Relaxed structures: BiSb

In BiSb, every Sb atom was replaced by Ga, As or Sn. Each began in the structure of BiSb, and the atoms and the lattice relaxed within its symmetry.

BiGa (Fm-3m), unstable to distortion according to a learned potential, relaxed in PBE (VASP):
{"group": "Fm-3m", "cell": {"a": 6.002}, "sites": [["Bi", "4b", 0, 0, 0.5], ["Ga", "4a", 0, 0, 0]]}

BiAs (R3m), relaxed in PBE (VASP):
{"group": "R3m", "cell": {"a": 4.232, "c": 11.197}, "sites": [["As", "3a", 0, 0, 0.7679], ["Bi", "3a", 0, 0, 0.2321]]}

BiSn (Fm-3m), unstable to distortion according to a learned potential, relaxed in PBE (VASP):
{"group": "Fm-3m", "cell": {"a": 6.371}, "sites": [["Bi", "4b", 0, 0, 0.5], ["Sn", "4a", 0, 0, 0]]}

BiAs (R3m), held on the lattice of BiSb, relaxed in PBE (VASP):
{"group": "R3m", "cell": {"a": 4.487, "c": 11.839}, "sites": [["As", "3a", 0, 0, 0.7757], ["Bi", "3a", 0, 0, 0.2243]]}
